Relaxed structures: Sn3SeTe2

In Sn3SeTe2, every Sn atom was replaced by Zn, Cd or Hg. Each began in the structure of Sn3SeTe2, and the atoms and the lattice relaxed within its symmetry.

Zn3SeTe2 (P-3m1), held on the lattice of Sn3SeTe2, relaxed in PBEsol (VASP):
{"group": "P-3m1", "cell": {"a": 4.373, "c": 10.658}, "sites": [["Se", "1a", 0, 0, 0], ["Te", "2d", "1/3", "2/3", 0.3311], ["Zn", "1b", 0, 0, 0.5], ["Zn", "2d", "1/3", "2/3", 0.8519]]}
